Relaxed structures: Ce2SnSiO8

One point defect at a time was put into Ce2SnSiO8: Sn interstitial; Li interstitial; Cu interstitial. The perfect cell has 36 atoms. Its lattice was held, and the atoms relaxed.

A neutral Cu interstitial in Ce2SnSiO8 (I-4m2), 36-atom cell, spin-polarized, relaxed in PBE:
37
Lattice="0 7.1774 0 7.1774 0 0 3.5887 3.5887 -9.9817" pbc="T T T"
O 9.27 7.157 -9.757
O 4.875 7.128 -9.541
O 4.933 3.646 -8.99
O 9.564 3.476 -8.883
Ce 7.322 3.444 -8.318
Cu 5.305 5.461 -8.318
Sn 3.317 7.449 -8.318
O 7.29 8.38 -7.753
O 7.12 5.833 -7.646
O 3.638 5.891 -7.095
O 3.609 8.673 -6.879
Si 7.209 7.159 -6.632
Ce 3.567 3.682 -6.524
O 5.782 3.513 -6.382
O 8.563 3.572 -6.313
O 8.515 7.125 -5.629
O 5.954 7.224 -5.562
Sn 7.128 3.588 -4.986
Ce 3.618 7.233 -4.979
O 3.565 2.345 -4.377
O 3.569 4.87 -4.417
O 7.182 2.196 -3.626
O 7.149 4.974 -3.626
Si 3.562 3.615 -3.327
Ce 7.182 7.172 -3.327
O 2.203 7.206 -3.028
O 4.981 7.172 -3.028
O 4.833 3.613 -2.277
O 2.308 3.608 -2.237
Ce 7.121 3.56 -1.675
Sn 3.589 7.227 -1.669
O 7.131 1.223 -1.092
O 7.23 5.84 -1.026
O 3.664 1.396 -0.272
O 3.605 5.792 -0.342
Ce 3.496 3.611 -0.131
Si 0.019 7.146 -0.023
